Tetragonal Ag2AlInTe4 from first principles

Ag2AlInTe4 was built from AgAlTe2 (I-42d) by making a 1 + 1 superlattice of Al and In (001) planes.

Method
r2SCAN: meta-GGA DFT (our DFT code), gave the structure
HSE06@PBE: hybrid DFT (GPAW), at the r2SCAN geometry
LDA: plane-wave DFT (our DFT code), relaxed for itself

Computing times, on virtual CPUs of a shared Intel Xeon (Granite Rapids) server
Method | k-points | One run
r2SCAN (our DFT code) | 5×5×5 | 2.7 min on 1 CPU
r2SCAN (VASP) | 5×5×5 | not given
LDA (our DFT code) | 5×5×5 | 2.2 min on 1 CPU
rSCAN (GPAW) | 5×5×5 | not given
HSE06@PBE (GPAW) | 3×3×3 | not given
One run is the wall time to compute the 8-atom cell from scratch, at fixed geometry with those k-points, plus any analysis of its bands, orbitals and charges, which differs between methods.

Spin-orbit coupling is left out of the properties listed below, though the crystal holds Te.

Properties
Band gap (eV): r2SCAN gives 1.07, HSE06@PBE gives 1.39, LDA gives 0.56
Formation energy (eV/atom): r2SCAN gives −0.407, LDA gives −0.250
Volume per atom (Å³): r2SCAN gives 32.39, LDA gives 30.39
Harmonic-mean electron mass (m_e): r2SCAN gives 0.110, LDA gives 0.060
Harmonic-mean hole mass (m_e): r2SCAN gives 0.26, LDA gives 0.15

In r2SCAN the gap is direct; the valence edge is mainly Te p.

Stability
At 0 K, LDA finds no imaginary vibration at the zone centre.

Structure
The crystal is tetragonal (I-4). Its primitive cell in JSON:
{"lattice_angstrom": [[6.4468, 0.0, 0.0], [0.0, 6.4468, 0.0], [3.2234, -3.2234, 6.2337]], "species": ["In", "Al", "Ag", "Ag", "Te", "Te", "Te", "Te"], "fractional": [[0.5, 0.5, 0.0], [0.75, 0.75, 0.5], [0.0, 0.0, 0.0], [0.25, 0.25, 0.5], [0.8712, 0.1064, 0.7386], [0.1064, 0.3902, 0.2614], [0.6322, 0.8712, 0.2614], [0.3902, 0.6322, 0.7386]]}

Al has 4 Te at 2.64 Å; In has 4 Te at 2.82 Å; Ag has 4 Te at 2.79 to 2.81 Å.